Relaxed structures: LiBeSb

In LiBeSb, every Sb atom was replaced by As or Bi. Each began in the structure of LiBeSb, and the atoms and the lattice relaxed within its symmetry.

LiBeAs (P63/mmc), held on the lattice of LiBeSb, relaxed in PBE (VASP):
{"group": "P6_3/mmc", "cell": {"a": 4.118, "c": 8.017}, "sites": [["As", "2c", "1/3", "2/3", 0.25], ["Be", "2d", "1/3", "2/3", 0.75], ["Li", "2a", 0, 0, 0]]}
